Crystal record: NdIrSb (I41md)

NdIrSb was built from NdIrP (I41md) by replacing P by Sb.

The geometry is from PBEsol (VASP, 500 eV cutoff) under symmetry constraints. Single-point runs followed with the hybrid HSE06 (VASP). Values from the machine-learned potential SevenNet-l3i5 follow a separate relaxation.

Computing times, on virtual CPUs of a shared Intel Xeon server
Method | k-points | One run
PBEsol (VASP) | 9×9×9 | 3.1 min on 12 CPUs
MS-B86bl (VASP) | 9×9×9 | 16 min on 4 CPUs
HSE06 (VASP) | 8×8×8 | 4.9 h on 16 CPUs
SevenNet-l3i5 | n/a | under 1 s on 1 CPU
One run is the wall time to compute the 6-atom cell from scratch, at fixed geometry with those k-points, plus any analysis of its bands, orbitals and charges, which differs between methods. HSE06 (VASP) takes its exact exchange from every second k-point along each axis.

PBEsol: Without U the 4f levels lie too near the Fermi level. HSE06: An open 4f shell can settle in one of several states. HSE06 tends to make a metal's bands too wide and its moments too large, so a GGA is often nearer to measurement. The density of states is a broadened average over interpolated bands, and can be 20% or more from the value at the Fermi level itself. The spins were started parallel, and another order may lie lower.

The crystal is tetragonal (I41md). Its primitive cell in extended XYZ format, in Å:
6
Lattice="0 -4.108 0 -4.108 0 0 2.054 -2.054 -8.3351" pbc="T T T"
Sb 0 -4.108 -7.003
Sb 0 -2.054 -2.836
Nd 0 -4.108 -0.251
Nd -2.054 -4.108 -4.419
Ir -2.054 -2.054 -1.244
Ir 0 -2.054 -5.411

At 0 K, SevenNet-l3i5 finds no imaginary vibration in a supercell of 24 atoms.

Property | Method and value
Formation energy (eV/atom) | PBEsol gives −0.734, SevenNet-l3i5 gives −0.784
Spin moment per atom (μB) | PBEsol gives 1.04, HSE06 gives 1.06
Volume per atom (Å³) | PBEsol gives 23.44, SevenNet-l3i5 gives 24.99
Bulk modulus (GPa) | SevenNet-l3i5 gives 99
Density of states at E_F (states/eV per atom) | PBEsol gives 2.07, HSE06 gives 0.24

It has no band gap in PBEsol, and the states at the Fermi level are mainly Nd f. It has none in HSE06 either. OFR2 in the program VASP has no result, as it failed a test of convergence.